Relaxed structures: La2YO2

A uniaxial stress strained La2YO2 along [100]. Positive strain is tensile. The atoms and the rest of the lattice relaxed, so that the only stress is the imposed one.

La2YO2 (I4/mmm), +1.2% uniaxial strain along [100], relaxed in r2SCAN:
{"group": "Immm", "cell": {"a": 4.041, "b": 4.1, "c": 17.89}, "sites": [["La", "4i", 0, 0, 0.3177], ["O", "4j", 0, 0.5, 0.2506], ["Y", "2a", 0, 0, 0]]}

La2YO2 (I4/mmm), +1.2% uniaxial strain along [100], relaxed in PBEsol:
{"group": "Immm", "cell": {"a": 4.006, "b": 4.061, "c": 17.275}, "sites": [["La", "4i", 0, 0, 0.3195], ["O", "4j", 0, 0.5, 0.2507], ["Y", "2a", 0, 0, 0]]}

La2YO2 (I4/mmm), +2.4% uniaxial strain along [100], relaxed in r2SCAN:
{"group": "Immm", "cell": {"a": 4.031, "b": 4.149, "c": 17.83}, "sites": [["La", "4i", 0, 0, 0.3175], ["O", "4j", 0, 0.5, 0.2512], ["Y", "2a", 0, 0, 0]]}

La2YO2 (I4/mmm), +2.4% uniaxial strain along [100], relaxed in PBEsol:
{"group": "Immm", "cell": {"a": 4.001, "b": 4.109, "c": 17.15}, "sites": [["La", "4i", 0, 0, 0.3194], ["O", "4j", 0, 0.5, 0.2514], ["Y", "2a", 0, 0, 0]]}

La2YO2 (I4/mmm), +3.6% uniaxial strain along [100], relaxed in r2SCAN:
{"group": "Immm", "cell": {"a": 4.022, "b": 4.198, "c": 17.768}, "sites": [["La", "4i", 0, 0, 0.3172], ["O", "4j", 0, 0.5, 0.2516], ["Y", "2a", 0, 0, 0]]}

La2YO2 (I4/mmm), +3.6% uniaxial strain along [100], relaxed in PBEsol:
{"group": "Immm", "cell": {"a": 3.998, "b": 4.158, "c": 17.011}, "sites": [["La", "4i", 0, 0, 0.3193], ["O", "4j", 0, 0.5, 0.2519], ["Y", "2a", 0, 0, 0]]}

La2YO2 (I4/mmm), +3.6% uniaxial strain along [100], other dimensions held, relaxed in r2SCAN:
{"group": "Immm", "cell": {"a": 4.052, "b": 4.198, "c": 17.949}, "sites": [["La", "4i", 0, 0, 0.3164], ["O", "4j", 0, 0.5, 0.2512], ["Y", "2a", 0, 0, 0]]}

La2YO2 (I4/mmm), +3.6% uniaxial strain along [100], other dimensions held, relaxed in PBEsol:
{"group": "Immm", "cell": {"a": 4.013, "b": 4.158, "c": 17.381}, "sites": [["La", "4i", 0, 0, 0.3179], ["O", "4j", 0, 0.5, 0.2516], ["Y", "2a", 0, 0, 0]]}
